Crystal record: TiPtSSe3 (C2/m)

This crystal was modelled from SnPtSSe3 (C2/m; itself made from SnSe2 by substitution) by replacing Sn by Ti.

How was it computed?
Quantum ESPRESSO relaxed the cell in rev-vdW-DF2, with GBRV 1.5 ultrasoft PBE pseudopotentials, cutoffs of 60 Ry for the orbitals and 480 Ry for the density, and Gaussian smearing of 0.02 eV. That geometry also served for LAK (VASP).

Computing times, on virtual CPUs of a shared server
Method | k-points | One run
rev-vdW-DF2 (Quantum ESPRESSO) | 7×4×7 | 7.7 min on 16 CPUs
LAK (VASP) | 7×4×7 | not given
One run is the wall time to compute the 12-atom cell from scratch, at fixed geometry with those k-points, plus any analysis of its bands, orbitals and charges, which differs between methods.

Spin-orbit coupling is left out of the properties listed below, though the crystal holds Pt. The formation energy's elemental references include the S8 molecule.

Where are the atoms?
The crystal is monoclinic (C2/m). Its primitive cell in extended XYZ format, in Å:
12
Lattice="0 3.5878 0 -1.487 0 5.7644 10.8519 -1.7939 5.8504" pbc="T T T"
S 9.271 0 6.542
S 0.094 1.794 5.072
Se 7.018 0 3.984
Se 2.347 1.794 7.631
Se 5.868 1.794 6.807
Se 3.497 0 4.808
Se 0.98 0 2.217
Se 8.385 1.794 9.398
Ti 2.024 1.794 3.834
Ti 7.341 0 7.78
Pt 1.329 0 6.215
Pt 8.036 1.794 5.4

Ti has 1 S at 2.29 and 5 Se at 2.52 to 2.67 Å; Pt has 2 S at 2.46 and 4 Se at 2.50 to 2.58 Å.

What does the calculation predict?
Property | Method and value
Band gap (eV) | rev-vdW-DF2 gives 0.00, LAK gives 0.23
Formation energy (eV/atom) | rev-vdW-DF2 gives −0.773
Volume per atom (Å³) | rev-vdW-DF2 gives 21.30

It has no band gap in rev-vdW-DF2. Local-orbital LDA in the program SIESTA disagrees on the volume per atom, giving 19.60 Å³.